Cubic Pb2SiGeO6 from first principles

Pb2SiGeO6 was modelled from SrSiO3 (Pm-3m) by replacing Sr by Pb, then replacing 50% of the Si by Ge in an ordered pattern.

Method
We optimised the atoms and lattice with plane-wave r2SCAN in VASP, keeping the symmetry. For comparison we relaxed it with the hybrid HSE06 (VASP) and PBEsol (Quantum ESPRESSO).

Computing times, on virtual CPUs of a shared Intel Xeon server
Method | k-points | One run
r2SCAN (VASP) | 8×8×8 | not given
PBEsol (Quantum ESPRESSO) | 8×8×8 | 2.9 min on 1 CPU
MS2 (VASP) | 8×8×8 | not given
CAM-B3LYP (VASP) | 3×3×3 | not given
HSE06 (VASP) | 3×3×3 | not given
RPA@r2SCAN (VASP) | n/a | not given
One run is the wall time to compute the 10-atom cell from scratch, at fixed geometry with those k-points, plus any analysis of its bands, orbitals and charges, which differs between methods. Semilocal runs correct the energies, forces and stresses of CAM-B3LYP (VASP) and HSE06 (VASP) for a coarse k-mesh, and a single run's time leaves them out. The RPA's time for a cell covers about twenty starts of its program, on the primitive cell and several k-meshes, which count as one run.

Spin-orbit coupling is left out of the properties listed below, though the crystal holds Pb. The HSE06 k-mesh is coarse, which can put its gap about 0.05 eV off.

Structure
The crystal is cubic (Fm-3m). Its primitive cell in fractional coordinates:
a, b, c = 5.341, 5.341, 5.341 Å; α, β, γ = 60°, 60°, 90°
O 0.5069 0.0069 0.9863
O 0.9931 0.4931 0.0137
O 0.9931 0.0069 0.5
O 0.5069 0.4931 0.5
O 0.9931 0.4931 0.5
O 0.5069 0.0069 0.5
Ge 0.25 0.75 0.5
Si 0.75 0.25 0.5
Pb 0 0 0
Pb 0.5 0.5 0

Stability
At 0 K, PBEsol finds no imaginary vibration at the zone centre. Its r2SCAN energy of mixing from PbSiO3 and PbGeO3 in the Pm-3m structure is −8 meV/atom. The RPA's numerical error is about 5 meV per atom in a crystal with a clear gap and 15 in one without, or at times three times that, so it doesn't resolve smaller differences. In RPA@r2SCAN (VASP), at the r2SCAN geometry, this crystal's formation energy from the elements is −1.770 eV/atom, and its energy of mixing from PbSiO3 and PbGeO3 in the Pm-3m structure is −2.7 meV/atom.

Properties
Band gap (eV): r2SCAN gives 0.89, HSE06 gives 1.66, PBEsol gives 0.40
Formation energy (eV/atom): r2SCAN gives −1.768, HSE06 gives −1.598, PBEsol gives −1.691
Volume per atom (Å³): r2SCAN gives 10.77, HSE06 gives 10.68, PBEsol gives 10.72
Bulk modulus (GPa): r2SCAN gives 209, PBEsol gives 200

In r2SCAN the gap is indirect; the valence edge is mainly O p and Pb s; the conduction edge is mainly Ge s, Si s and O s. CAM-B3LYP typically makes a semiconductor's gap 2.5 eV too wide. The hybrid CAM-B3LYP in the program VASP disagrees on the band gap, giving 4.79 eV. Local-orbital vdW-DF in the program SIESTA disagrees on the volume per atom, giving 11.78 Å³.